Hf2TaMoGe2 (Pmc21)

This crystal was derived from HfMoGe (Pnma) by replacing 50% of the Mo by Ta in an ordered pattern.

Method
VASP relaxed the cell in r2SCAN, with PBE PAW potentials (Ge_d, Mo_sv, Hf_pv, Ta_pv), a 500 eV cutoff, Gaussian smearing of 0.1 eV. A copy was also relaxed with the machine-learned potential MACE-MPA-0 and BEEF-vdW (VASP).

Computing times, on virtual CPUs of a shared Intel Xeon server
Method | k-points | One run
r2SCAN (VASP) | 5×9×4 | not given
r2SCAN (GPAW) | 5×9×4 | 3.4 min on 8 CPUs
BEEF-vdW (VASP) | 5×9×4 | not given
LAK (VASP) | 5×9×4 | not given
MACE-MPA-0 | n/a | under 1 s on 1 CPU
One run is the wall time to compute the 12-atom cell from scratch, at fixed geometry with those k-points, plus any analysis of its bands, orbitals and charges, which differs between methods.

BEEF-vdW is a GGA with nonlocal correlation for dispersion forces, fitted with surface chemistry in mind. The density of states is a broadened average over interpolated bands, and can be 20% or more from the value at the Fermi level itself.

Structure
data_Hf2TaMoGe2
_symmetry_space_group_name_H-M 'Pmc21'
_symmetry_Int_Tables_number 26
_cell_length_a 3.564
_cell_length_b 8.435
_cell_length_c 6.988
_cell_angle_alpha 90
_cell_angle_beta 90
_cell_angle_gamma 90
loop_
_atom_site_label
_atom_site_fract_x
_atom_site_fract_y
_atom_site_fract_z
Ge1 0.5 0.1099 0.2486
Ge2 0 0.6061 0.2514
Ta1 0.5 0.1913 0.8715
Mo1 0 0.3099 0.133
Hf1 0.5 0.4134 0.4507
Hf2 0 0.0832 0.5449

Properties
Property | Method and value
Formation energy (eV/atom) | r2SCAN gives −0.667, MACE-MPA-0 gives −0.580, BEEF-vdW gives −0.570
Volume per atom (Å³) | r2SCAN gives 17.51, MACE-MPA-0 gives 17.56, BEEF-vdW gives 17.80
Bulk modulus (GPa) | MACE-MPA-0 gives 179
Density of states within 0.4 eV of E_F (states/eV per atom) | r2SCAN gives 0.26, BEEF-vdW gives 0.30

It has no band gap in r2SCAN, and the states at the Fermi level are mainly Hf d, Mo d and Ta d.

Stability
At 0 K, MACE-MPA-0 finds no imaginary vibration in a supercell of 48 atoms. Its r2SCAN energy of mixing from HfMoGe and HfTaGe in the Pnma structure is −46 meV/atom.